Relaxed structures: CaCdF4

In CaCdF4, a fraction x of the Cd atoms was replaced by Mg. Every composition used one cell of 12 atoms with 2 of these sites, and the atoms and the lattice relaxed.

CaMgF4 (Pmmn), unstable to distortion according to a learned potential, relaxed in PBE (Quantum ESPRESSO):
{"group": "Pmmn", "origin": 2, "cell": {"a": 3.825, "b": 5.248, "c": 7.271}, "sites": [["Ca", "2a", 0.25, 0.25, 0.8661], ["F", "4e", 0.25, 0.0096, 0.1429], ["F", "4e", 0.25, 0.508, 0.609], ["Mg", "2a", 0.25, 0.25, 0.3859]]}
